Cr3TiSi4 (R3)

This crystal was built from Cr3MnSi4 (R3; itself made from CrSi by substitution) by replacing Mn by Ti.

The geometry is from LDA (VASP, 500 eV cutoff) under symmetry constraints. Single-point runs followed with LAK (VASP). Values from the machine-learned potential PET-OMat-S follow a separate relaxation.

Computing times, on virtual CPUs of a shared server
Method | k-points | One run
LDA (VASP) | 8×8×8 | 2.2 min on 2 CPUs
LAK (VASP) | 8×8×8 | 10 min on 2 CPUs
PET-OMat-S | n/a | under 1 s on 1 CPU
One run is the wall time to compute the 8-atom cell from scratch, at fixed geometry with those k-points, plus any analysis of its bands, orbitals and charges, which differs between methods.

The density of states is a broadened average over interpolated bands, and can be 20% or more from the value at the Fermi level itself. The properties listed below are for a state with no moment on Cr.

data_Cr3TiSi4
_symmetry_space_group_name_H-M 'R3'
_symmetry_Int_Tables_number 146
_cell_length_a 6.463
_cell_length_b 6.463
_cell_length_c 8.113
_cell_angle_alpha 90
_cell_angle_beta 90
_cell_angle_gamma 120
loop_
_atom_site_label
_atom_site_fract_x
_atom_site_fract_y
_atom_site_fract_z
Si1 0 0 0.1599
Si2 0.0664 0.4304 0.2795
Cr1 0.318 0.4056 0.0483
Ti1 0 0 0.8568

At 0 K, PET-OMat-S finds no imaginary vibration in a supercell of 64 atoms.

Property | LDA | PET-OMat-S | LAK
Formation energy (eV/atom) | −0.401 | −0.326 | n/a
Volume per atom (Å³) | 12.23 | 12.85 | n/a
Bulk modulus (GPa) | n/a | 164 | n/a
Density of states at E_F (states/eV per atom) | 0.68 | n/a | 0.47

It has no band gap in LDA, and the states at the Fermi level are mainly Cr d.